Relaxed structures: GaSe

In GaSe, one Ga atom in 16 (site 2 of 2) was replaced by Si or Fe. All runs used one cell of 32 atoms, in which the atoms and the lattice relaxed.

Si substituting for Ga (site 2 of 2) in GaSe (P-6m2), 1 in 16, spin-polarized, relaxed in r2SCAN+D3(BJ) (VASP):
{"group": "P3m1", "cell": {"a": 7.526, "c": 15.92}, "sites": [["Ga", "1a", 0, 0, 0.5709], ["Ga", "1c", "2/3", "1/3", 0.0771], ["Ga", "1c", "2/3", "1/3", 0.9248], ["Ga", "3d", 0.0074, 0.5037, 0.5756], ["Ga", "3d", 0.011, 0.5055, 0.4239], ["Ga", "3d", 0.1666, 0.3333, 0.9247], ["Ga", "3d", 0.1667, 0.3333, 0.0774], ["Se", "1a", 0, 0, 0.1497], ["Se", "1a", 0, 0, 0.8523], ["Se", "1b", "1/3", "2/3", 0.3458], ["Se", "1b", "1/3", "2/3", 0.6528], ["Se", "3d", 0.3245, 0.1623, 0.3546], ["Se", "3d", 0.3312, 0.1656, 0.6441], ["Se", "3d", 0.5002, 0.0004, 0.8523], ["Se", "3d", 0.5004, 0.0008, 0.1499], ["Si", "1a", 0, 0, 0.419]]}

Si substituting for Ga (site 2 of 2) in GaSe (P-6m2), 1 in 16, spin-polarized, relaxed in PBE+D3(BJ) (VASP) (doubtful):
{"group": "P3m1", "cell": {"a": 7.57, "c": 15.713}, "sites": [["Ga", "1a", 0, 0, 0.5735], ["Ga", "1c", "2/3", "1/3", 0.0782], ["Ga", "1c", "2/3", "1/3", 0.9227], ["Ga", "3d", 0.0067, 0.5034, 0.5781], ["Ga", "3d", 0.0123, 0.5062, 0.4226], ["Ga", "3d", 0.1669, 0.3338, 0.9228], ["Ga", "3d", 0.167, 0.3339, 0.0787], ["Se", "1a", 0, 0, 0.1528], ["Se", "1a", 0, 0, 0.8485], ["Se", "1b", "1/3", "2/3", 0.3407], ["Se", "1b", "1/3", "2/3", 0.6572], ["Se", "3d", 0.3243, 0.1621, 0.3503], ["Se", "3d", 0.331, 0.1655, 0.649], ["Se", "3d", 0.5, 0.0001, 0.8479], ["Se", "3d", 0.5003, 0.0007, 0.1536], ["Si", "1a", 0, 0, 0.4172]]}

Fe substituting for Ga (site 2 of 2) in GaSe (P-6m2), 1 in 16, spin-polarized, relaxed in r2SCAN+D3(BJ) (VASP):
{"group": "P3m1", "cell": {"a": 7.529, "c": 15.881}, "sites": [["Fe", "1a", 0, 0, 0.4112], ["Ga", "1a", 0, 0, 0.5694], ["Ga", "1c", "2/3", "1/3", 0.077], ["Ga", "1c", "2/3", "1/3", 0.9239], ["Ga", "3d", 0.1671, 0.3341, 0.9236], ["Ga", "3d", 0.1671, 0.3342, 0.0767], ["Ga", "3d", 0.5, 0.0001, 0.4254], ["Ga", "3d", 0.5015, 0.003, 0.5784], ["Se", "1a", 0, 0, 0.1484], ["Se", "1a", 0, 0, 0.8519], ["Se", "1b", "1/3", "2/3", 0.353], ["Se", "1b", "1/3", "2/3", 0.6486], ["Se", "3d", 0.3303, 0.1652, 0.6491], ["Se", "3d", 0.3376, 0.1688, 0.3517], ["Se", "3d", 0.5, 0.0001, 0.1494], ["Se", "3d", 0.5002, 0.0004, 0.8512]]}

Fe substituting for Ga (site 2 of 2) in GaSe (P-6m2), 1 in 16, spin-polarized, relaxed in PBE+D3(BJ) (VASP) (doubtful):
{"group": "P3m1", "cell": {"a": 7.574, "c": 15.541}, "sites": [["Fe", "1a", 0, 0, 0.4083], ["Ga", "1a", 0, 0, 0.5658], ["Ga", "1c", "2/3", "1/3", 0.0797], ["Ga", "1c", "2/3", "1/3", 0.9224], ["Ga", "3d", 0.0005, 0.5003, 0.4227], ["Ga", "3d", 0.1675, 0.3351, 0.9219], ["Ga", "3d", 0.1677, 0.3354, 0.0793], ["Ga", "3d", 0.5001, 0.0001, 0.5795], ["Se", "1a", 0, 0, 0.1525], ["Se", "1a", 0, 0, 0.8482], ["Se", "1b", "1/3", "2/3", 0.348], ["Se", "1b", "1/3", "2/3", 0.6549], ["Se", "3d", 0.3266, 0.1633, 0.6506], ["Se", "3d", 0.332, 0.166, 0.3511], ["Se", "3d", 0.5003, 0.0006, 0.1552], ["Se", "3d", 0.5005, 0.0011, 0.8464]]}
